Relaxed structures: MnFePtNi5

In MnFePtNi5, every Ni atom was replaced by Co or Pd. Each began in the structure of MnFePtNi5, and the atoms and the lattice relaxed within its symmetry.

MnFePtNi5 (Pmmm), spin-polarized, relaxed in PBE (Quantum ESPRESSO):
{"group": "Pmmm", "cell": {"a": 3.61, "b": 5.134, "c": 5.158}, "sites": [["Fe", "1a", 0, 0, 0], ["Mn", "1g", 0, 0.5, 0.5], ["Ni", "1e", 0, 0.5, 0], ["Ni", "4v", 0.5, 0.2535, 0.2398], ["Pt", "1c", 0, 0, 0.5]]}

MnFePtCo5 (Pmmm), spin-polarized, relaxed in PBE (Quantum ESPRESSO):
{"group": "Pmmm", "cell": {"a": 3.618, "b": 5.122, "c": 5.159}, "sites": [["Co", "1e", 0, 0.5, 0], ["Co", "4v", 0.5, 0.2568, 0.2361], ["Fe", "1a", 0, 0, 0], ["Mn", "1g", 0, 0.5, 0.5], ["Pt", "1c", 0, 0, 0.5]]}

MnFePtPd5 (Pmmm), spin-polarized, relaxed in PBE (Quantum ESPRESSO):
{"group": "Pmmm", "cell": {"a": 3.916, "b": 5.513, "c": 5.515}, "sites": [["Fe", "1a", 0, 0, 0], ["Mn", "1g", 0, 0.5, 0.5], ["Pd", "1c", 0, 0, 0.5], ["Pd", "4v", 0.5, 0.2478, 0.2479], ["Pt", "1e", 0, 0.5, 0]]}

MnFePtPd5 (Pmmm), held on the lattice of MnFePtNi5, spin-polarized, relaxed in PBE (Quantum ESPRESSO):
{"group": "Pmmm", "cell": {"a": 3.61, "b": 5.134, "c": 5.158}, "sites": [["Fe", "1a", 0, 0, 0], ["Mn", "1g", 0, 0.5, 0.5], ["Pd", "1e", 0, 0.5, 0], ["Pd", "4v", 0.5, 0.2485, 0.2475], ["Pt", "1c", 0, 0, 0.5]]}
